Relaxed structures: Bi2Se3

In Bi2Se3, a fraction x of the Bi atoms was replaced by Sb. Every composition used one cell of 15 atoms with 6 of these sites, and the atoms and the lattice relaxed.

Bi2Se3 (P-3m1), relaxed in HSE06+D3 (VASP):
{"group": "P-3m1", "cell": {"a": 4.127, "c": 10.106}, "sites": [["Bi", "2d", "1/3", "2/3", 0.8088], ["Se", "1a", 0, 0, 0], ["Se", "2d", "1/3", "2/3", 0.3435]]}

Bi4Sb2Se9 (C2/m), relaxed in rev-vdW-DF2 (VASP):
{"group": "C2/m", "cell": {"a": 7.141, "b": 12.368, "c": 9.91, "beta": 90.05}, "sites": [["Bi", "8j", 0.1658, 0.1671, 0.8069], ["Sb", "4i", 0.1671, 0.5, 0.8035], ["Se", "2a", 0, 0, 0], ["Se", "4g", 0, 0.3323, 0], ["Se", "4i", 0.1541, 0.5, 0.3523], ["Se", "8j", 0.1737, 0.1601, 0.3536]]}

Bi4Sb2Se9 (C2/m), relaxed in r2SCAN+D3(BJ) (VASP):
{"group": "C2/m", "cell": {"a": 7.104, "b": 12.308, "c": 9.929, "beta": 90.04}, "sites": [["Bi", "8j", 0.1657, 0.1669, 0.8094], ["Sb", "4i", 0.1667, 0.5, 0.8013], ["Se", "2a", 0, 0, 0], ["Se", "4g", 0, 0.3307, 0], ["Se", "4i", 0.1533, 0.5, 0.3486], ["Se", "8j", 0.1742, 0.1598, 0.3494]]}

BiSbSe3 (Cm), relaxed in HSE06+D3 (VASP):
{"group": "Cm", "cell": {"a": 7.053, "b": 12.209, "c": 10.046, "beta": 90.08}, "sites": [["Bi", "2a", 0.4987, 0.5, 0.8156], ["Bi", "4b", 0.335, 0.3337, 0.1858], ["Sb", "2a", 0.3339, 0, 0.197], ["Sb", "4b", 0.4993, 0.167, 0.8074], ["Se", "2a", 0.0149, 0, 0.3438], ["Se", "2a", 0.1726, 0.5, 0.998], ["Se", "2a", 0.3493, 0, 0.6589], ["Se", "4b", 0.1634, 0.1666, 0.9978], ["Se", "4b", 0.3236, 0.3248, 0.6588], ["Se", "4b", 0.4941, 0.1596, 0.3435]]}

BiSbSe3 (Cm), relaxed in rev-vdW-DF2 (VASP):
{"group": "Cm", "cell": {"a": 7.107, "b": 12.312, "c": 9.886, "beta": 90.04}, "sites": [["Bi", "2a", 0.4988, 0.5, 0.8064], ["Bi", "4b", 0.3341, 0.3337, 0.1923], ["Sb", "2a", 0.3329, 0, 0.1961], ["Sb", "4b", 0.0001, 0.3329, 0.8059], ["Se", "2a", 0.0133, 0, 0.3549], ["Se", "2a", 0.1683, 0.5, 0.9981], ["Se", "2a", 0.3472, 0, 0.6491], ["Se", "4b", 0.1659, 0.1665, 0.998], ["Se", "4b", 0.3257, 0.3261, 0.6478], ["Se", "4b", 0.494, 0.1602, 0.3537]]}

BiSbSe3 (Cm), relaxed in r2SCAN+D3(BJ) (VASP):
{"group": "Cm", "cell": {"a": 7.068, "b": 12.244, "c": 9.909, "beta": 90.05}, "sites": [["Bi", "2a", 0.4989, 0.5, 0.8099], ["Bi", "4b", 0.3343, 0.3337, 0.1896], ["Sb", "2a", 0.3331, 0, 0.1982], ["Sb", "4b", 0.4999, 0.1671, 0.8058], ["Se", "2a", 0.014, 0, 0.3507], ["Se", "2a", 0.1708, 0.5, 0.998], ["Se", "2a", 0.3486, 0, 0.6532], ["Se", "4b", 0.1645, 0.1666, 0.9979], ["Se", "4b", 0.3248, 0.3253, 0.6522], ["Se", "4b", 0.4938, 0.1599, 0.3496]]}

BiSb5Se9 (P31m), relaxed in rev-vdW-DF2 (VASP):
{"group": "P31m", "cell": {"a": 7.04, "c": 9.842}, "sites": [["Bi", "1a", 0, 0, 0.8083], ["Sb", "2b", "1/3", "2/3", 0.8071], ["Sb", "3c", 0, 0.6677, 0.1929], ["Se", "1a", 0, 0, 0.3522], ["Se", "2b", "1/3", "2/3", 0.3507], ["Se", "3c", 0, 0.3329, 0.002], ["Se", "3c", 0, 0.6523, 0.6464]]}

BiSb5Se9 (P31m), relaxed in r2SCAN+D3(BJ) (VASP):
{"group": "P31m", "cell": {"a": 6.995, "c": 9.866}, "sites": [["Bi", "1a", 0, 0, 0.8123], ["Sb", "2b", "1/3", "2/3", 0.8072], ["Sb", "3c", 0, 0.6677, 0.1914], ["Se", "1a", 0, 0, 0.3475], ["Se", "2b", "1/3", "2/3", 0.3462], ["Se", "3c", 0, 0.3321, 0.0022], ["Se", "3c", 0, 0.651, 0.6508]]}

Sb2Se3 (P-3m1), relaxed in HSE06+D3 (VASP):
{"group": "P-3m1", "cell": {"a": 4.002, "c": 9.971}, "sites": [["Sb", "2d", "1/3", "2/3", 0.1877], ["Se", "1a", 0, 0, 0], ["Se", "2d", "1/3", "2/3", 0.6587]]}
